Relaxed structures: PtSSe

Biaxial strain was applied to a sheet of PtSSe in its plane. Positive strain is tensile. Only the atoms relaxed in the strained cells.

A sheet of PtSSe, relaxed in rVV10 (Quantum ESPRESSO):
3
Lattice="3.6693 0 0 -1.8346 3.1777 0 0 0 15.5212" pbc="T T F"
S 0 0 6.451
Pt 0 2.118 7.695
Se 1.835 1.059 9.069

A sheet of PtSSe, relaxed in MS2 (GPAW):
3
Lattice="3.6073 0 0 -1.8037 3.124 0 0 0 15.5212" pbc="T T F"
S 0 0 6.479
Pt 0 2.083 7.704
Se 1.804 1.041 9.032

A sheet of PtSSe, relaxed in rev-vdW-DF2 (CP2K):
3
Lattice="3.6385 0 0 -1.8192 3.151 0 0 0 15.5212" pbc="T T F"
S 0 0 6.459
Pt 0 2.101 7.69
Se 1.819 1.05 9.067

A sheet of PtSSe, -0.8% biaxial strain in its plane, relaxed in PBEsol (GPAW):
3
Lattice="3.5852 0 0 -1.7926 3.1049 0 0 0 15.5212" pbc="T T F"
S 0 0 6.481
Pt 0 2.07 7.692
Se 1.793 1.035 9.042

A sheet of PtSSe, -0.8% biaxial strain in its plane, relaxed in rVV10 (Quantum ESPRESSO):
3
Lattice="3.64 0 0 -1.82 3.1523 0 0 0 15.5212" pbc="T T F"
S 0 0 6.436
Pt 0 2.102 7.693
Se 1.82 1.051 9.086

A sheet of PtSSe, -0.8% biaxial strain in its plane, relaxed in MS2 (GPAW):
3
Lattice="3.5785 0 0 -1.7893 3.0991 0 0 0 15.5212" pbc="T T F"
S 0 0 6.464
Pt 0 2.066 7.703
Se 1.789 1.033 9.049

A sheet of PtSSe, -0.8% biaxial strain in its plane, relaxed in rev-vdW-DF2 (CP2K):
3
Lattice="3.6099 0 0 -1.8049 3.1262 0 0 0 15.5212" pbc="T T F"
S 0 0 6.444
Pt 0 2.084 7.689
Se 1.805 1.042 9.083

A sheet of PtSSe, +0.8% biaxial strain in its plane, relaxed in PBEsol (GPAW):
3
Lattice="3.6431 0 0 -1.8215 3.155 0 0 0 15.5212" pbc="T T F"
S 0 0 6.514
Pt 0 2.103 7.695
Se 1.822 1.052 9.006

A sheet of PtSSe, +0.8% biaxial strain in its plane, relaxed in rVV10 (Quantum ESPRESSO):
3
Lattice="3.6987 0 0 -1.8493 3.2031 0 0 0 15.5212" pbc="T T F"
S 0 0 6.466
Pt 0 2.135 7.696
Se 1.849 1.068 9.053

A sheet of PtSSe, +0.8% biaxial strain in its plane, relaxed in MS2 (GPAW):
3
Lattice="3.6362 0 0 -1.8181 3.1491 0 0 0 15.5212" pbc="T T F"
S 0 0 6.495
Pt 0 2.099 7.705
Se 1.818 1.05 9.015

A sheet of PtSSe, +0.8% biaxial strain in its plane, relaxed in rev-vdW-DF2 (CP2K):
3
Lattice="3.6681 0 0 -1.834 3.1767 0 0 0 15.5212" pbc="T T F"
S 0 0 6.474
Pt 0 2.118 7.692
Se 1.834 1.059 9.05

A sheet of PtSSe, +1.6% biaxial strain in its plane, relaxed in PBEsol (GPAW):
3
Lattice="3.672 0 0 -1.836 3.18 0 0 0 15.5212" pbc="T T F"
S 0 0 6.53
Pt 0 2.12 7.696
Se 1.836 1.06 8.989

A sheet of PtSSe, +1.6% biaxial strain in its plane, relaxed in rVV10 (Quantum ESPRESSO):
3
Lattice="3.728 0 0 -1.864 3.2286 0 0 0 15.5212" pbc="T T F"
S 0 0 6.481
Pt 0 2.152 7.697
Se 1.864 1.076 9.037

A sheet of PtSSe, +1.6% biaxial strain in its plane, relaxed in MS2 (GPAW):
3
Lattice="3.6651 0 0 -1.8325 3.174 0 0 0 15.5212" pbc="T T F"
S 0 0 6.511
Pt 0 2.116 7.706
Se 1.833 1.058 8.999

A sheet of PtSSe, +1.6% biaxial strain in its plane, relaxed in rev-vdW-DF2 (CP2K):
3
Lattice="3.6972 0 0 -1.8486 3.2019 0 0 0 15.5212" pbc="T T F"
S 0 0 6.489
Pt 0 2.135 7.693
Se 1.849 1.067 9.034
